Relaxed structures: Sr4BiTe3

In Sr4BiTe3, one Te atom in 12 was replaced by S or I. All runs used one cell of 32 atoms, in which the atoms and the lattice relaxed.

Sr4BiTe3 (Pm-3m), relaxed in HSE06:
{"group": "Pm-3m", "cell": {"a": 6.727}, "sites": [["Bi", "1b", 0.5, 0.5, 0.5], ["Sr", "1a", 0, 0, 0], ["Sr", "3c", 0, 0.5, 0.5], ["Te", "3d", 0, 0, 0.5]]}

Sr4BiTe3 (Pm-3m), relaxed in HSEsol:
{"group": "Pm-3m", "cell": {"a": 6.647}, "sites": [["Bi", "1b", 0.5, 0.5, 0.5], ["Sr", "1a", 0, 0, 0], ["Sr", "3c", 0, 0.5, 0.5], ["Te", "3d", 0, 0, 0.5]]}

S substituting for Te in Sr4BiTe3 (Pm-3m), 1 in 12, relaxed in r2SCAN:
{"group": "I4/mmm", "cell": {"a": 13.401, "c": 13.401}, "sites": [["Bi", "8h", 0.2497, 0.2497, 0], ["S", "2a", 0, 0, 0], ["Sr", "4d", 0, 0.5, 0.25], ["Sr", "4e", 0, 0, 0.2394], ["Sr", "8f", 0.25, 0.25, 0.25], ["Sr", "8i", 0, 0.2361, 0], ["Sr", "8j", 0, 0.2495, 0.5], ["Te", "2b", 0, 0, 0.5], ["Te", "4c", 0, 0.5, 0], ["Te", "16n", 0, 0.249, 0.2489]]}

S substituting for Te in Sr4BiTe3 (Pm-3m), 1 in 12, relaxed in PBEsol:
{"group": "I4/mmm", "cell": {"a": 13.199, "c": 13.198}, "sites": [["Bi", "8h", 0.2499, 0.2499, 0], ["S", "2a", 0, 0, 0], ["Sr", "4d", 0, 0.5, 0.25], ["Sr", "4e", 0, 0, 0.239], ["Sr", "8f", 0.25, 0.25, 0.25], ["Sr", "8i", 0, 0.2361, 0], ["Sr", "8j", 0, 0.2497, 0.5], ["Te", "2b", 0, 0, 0.5], ["Te", "4c", 0, 0.5, 0], ["Te", "16n", 0, 0.2492, 0.2491]]}

S substituting for Te in Sr4BiTe3 (Pm-3m), 1 in 12, relaxed in HSE06:
{"group": "I4/mmm", "cell": {"a": 13.379, "c": 13.381}, "sites": [["Bi", "8h", 0.2498, 0.2498, 0], ["S", "2a", 0, 0, 0], ["Sr", "4d", 0, 0.5, 0.25], ["Sr", "4e", 0, 0, 0.24], ["Sr", "8f", 0.25, 0.25, 0.25], ["Sr", "8i", 0, 0.2348, 0], ["Sr", "8j", 0, 0.2492, 0.5], ["Te", "2b", 0, 0, 0.5], ["Te", "4c", 0, 0.5, 0], ["Te", "16n", 0, 0.249, 0.2489]]}

I substituting for Te in Sr4BiTe3 (Pm-3m), 1 in 12, relaxed in r2SCAN:
{"group": "I4/mmm", "cell": {"a": 13.5, "c": 13.486}, "sites": [["Bi", "8h", 0.249, 0.249, 0], ["I", "2a", 0, 0, 0], ["Sr", "4d", 0, 0.5, 0.25], ["Sr", "4e", 0, 0, 0.2588], ["Sr", "8f", 0.25, 0.25, 0.25], ["Sr", "8i", 0, 0.2578, 0], ["Sr", "8j", 0, 0.25, 0.5], ["Te", "2b", 0, 0, 0.5], ["Te", "4c", 0, 0.5, 0], ["Te", "16n", 0, 0.2487, 0.2487]]}

I substituting for Te in Sr4BiTe3 (Pm-3m), 1 in 12, relaxed in PBEsol:
{"group": "I4/mmm", "cell": {"a": 13.296, "c": 13.281}, "sites": [["Bi", "8h", 0.249, 0.249, 0], ["I", "2a", 0, 0, 0], ["Sr", "4d", 0, 0.5, 0.25], ["Sr", "4e", 0, 0, 0.2582], ["Sr", "8f", 0.25, 0.25, 0.25], ["Sr", "8i", 0, 0.2572, 0], ["Sr", "8j", 0, 0.25, 0.5], ["Te", "2b", 0, 0, 0.5], ["Te", "4c", 0, 0.5, 0], ["Te", "16n", 0, 0.2487, 0.2488]]}

I substituting for Te in Sr4BiTe3 (Pm-3m), 1 in 12, relaxed in HSE06:
{"group": "I4/mmm", "cell": {"a": 13.482, "c": 13.462}, "sites": [["Bi", "8h", 0.249, 0.249, 0], ["I", "2a", 0, 0, 0], ["Sr", "4d", 0, 0.5, 0.25], ["Sr", "4e", 0, 0, 0.259], ["Sr", "8f", 0.25, 0.25, 0.25], ["Sr", "8i", 0, 0.258, 0], ["Sr", "8j", 0, 0.25, 0.5], ["Te", "2b", 0, 0, 0.5], ["Te", "4c", 0, 0.5, 0], ["Te", "16n", 0, 0.2487, 0.2487]]}

I substituting for Te in Sr4BiTe3 (Pm-3m), 1 in 12, relaxed in HSEsol:
{"group": "I4/mmm", "cell": {"a": 13.321, "c": 13.299}, "sites": [["Bi", "8h", 0.249, 0.249, 0], ["I", "2a", 0, 0, 0], ["Sr", "4d", 0, 0.5, 0.25], ["Sr", "4e", 0, 0, 0.2584], ["Sr", "8f", 0.25, 0.25, 0.25], ["Sr", "8i", 0, 0.2574, 0], ["Sr", "8j", 0, 0.25, 0.5], ["Te", "2b", 0, 0, 0.5], ["Te", "4c", 0, 0.5, 0], ["Te", "16n", 0, 0.2487, 0.2487]]}
